Relaxed structures: InAl6N7

The amount of Mg in InAl6N7 was varied, by putting it in place of one Al atom (site 2 of 3) in cells of 28 and 14 atoms. In each cell the atoms and the lattice relaxed.

InAl6N7 (Imm2), relaxed in PBEsol (our DFT code):
{"group": "Imm2", "cell": {"a": 3.147, "b": 22.176, "c": 4.449}, "sites": [["Al", "4d", 0, 0.0763, 0.999], ["Al", "4d", 0, 0.2148, 0.0025], ["Al", "4d", 0, 0.353, 0.0013], ["In", "2b", 0, 0.5, 0.0042], ["N", "2a", 0, 0, 0.1865], ["N", "4d", 0, 0.1451, 0.2567], ["N", "4d", 0, 0.2839, 0.2559], ["N", "4d", 0, 0.4193, 0.2643]]}

InAl6N7 (Imm2), relaxed in vdW-DF2 (VASP):
{"group": "Imm2", "cell": {"a": 3.197, "b": 22.558, "c": 4.531}, "sites": [["Al", "4d", 0, 0.0766, 0.9984], ["Al", "4d", 0, 0.2149, 0.0033], ["Al", "4d", 0, 0.3528, 0.0021], ["In", "2b", 0, 0.5, 0.0032], ["N", "2a", 0, 0, 0.1802], ["N", "4d", 0, 0.1452, 0.2573], ["N", "4d", 0, 0.2838, 0.2559], ["N", "4d", 0, 0.4183, 0.2664]]}

Mg substituting for Al (site 2 of 3) in InAl6N7 (Imm2), 8.33% Mg, spin-polarized, relaxed in r2SCAN (our DFT code):
28
Lattice="3.1358 0.0025 -4.5019 3.1361 -0.0027 4.5021 -1.5679 -11.1447 -2.2445" pbc="T T T"
Al 3.136 -1.731 -4.496
N 1.562 -4.801 -3.418
N 1.691 -7.913 -3.303
Al 1.592 -6.319 -2.255
Al 4.68 -6.315 -2.255
Al 1.57 -3.288 -2.267
Al 1.588 -9.456 -2.221
Al 4.685 -9.461 -2.222
N 3.137 -9.474 -1.198
N 0 -9.351 -1.189
N 0 -6.326 -1.157
N 3.135 -6.196 -1.199
N 0.001 -3.24 -1.163
N 3.134 -3.198 -1.167
N 3.133 -0.014 -0.834
In 0 -11.144 -0.024
Al -0.001 -7.861 -0.027
Mg 3.137 -7.844 -0.015
Al 0 -4.793 -0.017
Al 3.136 -4.758 -0.029
Al 3.136 -1.716 0.005
N 1.573 -4.793 1.086
N 1.569 -1.798 1.063
N 4.703 -1.829 1.052
N 1.445 -7.916 1.199
Al 1.565 -3.277 2.238
In 4.705 -0.048 2.224
N 3.14 -0.03 3.668

Mg substituting for Al (site 2 of 3) in InAl6N7 (Imm2), 8.33% Mg, spin-polarized, relaxed in PBEsol (our DFT code):
28
Lattice="3.1443 0.0033 -4.5023 3.1444 -0.0037 4.5023 -1.5715 -11.1454 -2.2424" pbc="T T T"
Al 3.146 -1.726 -4.496
N 1.565 -4.801 -3.418
N 1.682 -7.914 -3.309
Al 1.59 -6.329 -2.259
Al 4.699 -6.325 -2.258
Al 1.574 -3.29 -2.263
Al 4.705 -9.456 -2.229
Al 1.584 -9.45 -2.227
N 3.145 -9.486 -1.203
N 0 -9.358 -1.179
N 0 -6.328 -1.153
N 3.144 -6.197 -1.205
N 0.002 -3.239 -1.16
N 3.143 -3.197 -1.166
N 3.141 -0.012 -0.839
In 0.001 -11.142 -0.016
Al 0 -7.863 -0.008
Mg 3.145 -7.846 -0.009
Al 0 -4.796 -0.014
Al 3.144 -4.758 -0.025
Al 3.144 -1.711 0.007
N 1.579 -4.793 1.087
N 1.574 -1.791 1.068
N 4.716 -1.824 1.056
N 1.463 -7.918 1.194
Al 1.571 -3.278 2.243
In 4.718 -0.047 2.227
N 3.149 -0.029 3.663

Mg substituting for Al (site 2 of 3) in InAl6N7 (Imm2), 8.33% Mg, spin-polarized, relaxed in vdW-DF2 (VASP):
28
Lattice="3.1957 0.0025 -4.5833 3.1958 -0.0025 4.5834 -1.5978 -11.342 -2.2854" pbc="T T T"
Al 3.197 -1.766 -4.577
N 1.592 -4.889 -3.477
N 1.71 -8.049 -3.37
Al 1.613 -9.608 -2.264
Al 4.777 -9.612 -2.264
Al 1.62 -6.439 -2.298
Al 4.772 -6.436 -2.297
Al 1.601 -3.349 -2.31
N 3.195 -9.618 -1.239
N -0.001 -9.497 -1.215
N 0.001 -6.438 -1.172
N 3.195 -6.309 -1.224
N 0.002 -3.298 -1.185
N 3.195 -3.261 -1.19
N 3.189 -0.013 -0.828
In -0.001 -11.342 -0.024
Al -0.001 -7.997 -0.011
Mg 3.195 -7.982 -0.011
Al 0.001 -4.881 -0.017
Al 3.197 -4.852 -0.029
Al 3.196 -1.754 0.005
N 1.605 -4.883 1.107
N 1.6 -1.851 1.072
N 4.793 -1.874 1.062
N 1.484 -8.052 1.214
Al 1.597 -3.342 2.278
In 4.794 -0.035 2.259
N 3.202 -0.027 3.755

Mg substituting for Al (site 2 of 3) in InAl6N7 (Imm2), 16.7% Mg, spin-polarized, relaxed in r2SCAN (our DFT code):
14
Lattice="-3.1375 0 0 0 0.0073 -4.5463 1.5688 -11.2456 -2.2553" pbc="T T T"
N 0 -9.577 -5.752
N 0 -6.232 -5.765
Mg 0 -7.906 -4.597
Al 0 -4.787 -4.581
Al 0 -1.746 -4.546
N -1.569 -4.815 -3.467
N -1.569 -1.833 -3.488
N -1.569 -7.987 -3.191
Al -1.569 -6.318 -2.259
Al -1.569 -3.305 -2.299
In -1.569 -0.053 -2.305
Al -1.569 -9.59 -2.203
N 0 -3.229 -1.189
N 0 -0.044 -0.849

Mg substituting for Al (site 2 of 3) in InAl6N7 (Imm2), 16.7% Mg, spin-polarized, relaxed in PBEsol (our DFT code):
14
Lattice="-3.1409 0 0 0 0.0083 -4.5534 1.5705 -11.2299 -2.2561" pbc="T T T"
N 0 -9.572 -5.76
N 0 -6.22 -5.776
Mg 0 -7.897 -4.586
Al 0 -4.779 -4.581
Al 0 -1.736 -4.547
N -1.57 -4.804 -3.47
N -1.57 -1.827 -3.485
N -1.57 -7.975 -3.214
Al -1.57 -6.323 -2.273
Al -1.57 -3.301 -2.293
In -1.57 -0.049 -2.301
Al -1.57 -9.566 -2.221
N 0 -3.225 -1.185
N 0 -0.045 -0.857

Mg substituting for Al (site 2 of 3) in InAl6N7 (Imm2), 16.7% Mg, spin-polarized, relaxed in vdW-DF2 (VASP):
14
Lattice="-3.1962 0 0 0 0.008 -4.6388 1.5981 -11.4085 -2.2997" pbc="T T T"
N 0 -9.689 -5.887
N 0 -6.327 -5.882
Mg 0 -8.021 -4.666
Al 0 -4.87 -4.668
Al 0 -1.774 -4.634
N -1.598 -1.876 -3.564
N -1.598 -4.891 -3.531
N -1.598 -8.097 -3.286
In -1.598 -0.036 -2.35
Al -1.598 -9.697 -2.257
Al -1.598 -6.436 -2.308
Al -1.598 -3.358 -2.341
N 0 -3.283 -1.21
N 0 -0.04 -0.845
